Orthorhombic MgIrZn from first principles

The starting structure is a calculated one from the Open Quantum Materials Database.

Method
We optimised the atoms and lattice with plane-wave r2SCAN in our DFT code, keeping the symmetry. For comparison we relaxed it with PBEsol (our DFT code).

Computing times, on virtual CPUs of a shared Intel Xeon server
Method | k-points | One run
r2SCAN (our DFT code) | 10×10×10 | 2.5 min on 1 CPU
PBEsol (our DFT code) | 10×10×10 | 92 s on 1 CPU
SCAN+rVV10 (VASP) | 10×10×10 | not given
rSCAN (VASP) | 10×10×10 | not given
HSE06 (our DFT code) | 8×8×8 | 2.2 min on 6 CPUs
One run is the wall time to compute the 6-atom cell from scratch, at fixed geometry with those k-points, plus any analysis of its bands, orbitals and charges, which differs between methods.

The plasma energy is the unscreened one, from the bands' slopes on the Fermi surface, which was sampled on a fine grid of its own, and not on the k-mesh. It is not the plasmon's energy, which is shifted by transitions between bands. Among metals that have been measured, Drude fits to optical data mostly come within 10% of such values for simple and noble metals. They are up to about 40% lower for transition metals and their compounds, and lower still for strongly correlated ones. The mean over directions is a root mean square. Spin-orbit coupling can matter with Ir: in tests on metals with 5d elements, it lowered the plasma energy by 5% typically and 17% at most. The resistivity is only the part that phonons cause in a perfect, ordered crystal, by the Boltzmann equation with harmonic phonons and no thermal expansion. In tests, half of 74 compounds measured 1.1 to 2 times r2SCAN's value, or 1.2 to 2.1 times PBEsol's, in part from their defects. A quarter measured more, carbides often several times as much, and a few about a third less than was computed. Spin-orbit coupling is left out, and can matter with Ir: in tests with Ta, W, Re, Ir and Pt, leaving it out put the resistivity 4 to 36% low. The mean over directions is the inverse of the mean conductivity, and is near a polycrystal's value.

Structure
data_MgIrZn
_symmetry_space_group_name_H-M 'Imma'
_symmetry_Int_Tables_number 74
_cell_length_a 4.906
_cell_length_b 5.53
_cell_length_c 6.916
_cell_angle_alpha 90
_cell_angle_beta 90
_cell_angle_gamma 90
loop_
_atom_site_label
_atom_site_fract_x
_atom_site_fract_y
_atom_site_fract_z
Mg1 0 0.25 0.3622
Zn1 0.25 0.25 0.75
Ir1 0 0 0

Properties
Method | Formation energy (eV/atom) | Volume per atom (Å³) | Resistivity from phonons at 300 K (mean over directions), in μΩ cm | Drude plasma energy (mean over directions), in eV
r2SCAN | −0.379 | 15.64 | 19.3 | 5.09
PBEsol | −0.312 | 15.52 | 18.6 | 4.94

It has no band gap in r2SCAN, and the states at the Fermi level are mainly Ir d. It has none in HSE06 either.

Stability
At 0 K, r2SCAN finds no imaginary vibration in a supercell of 384 atoms.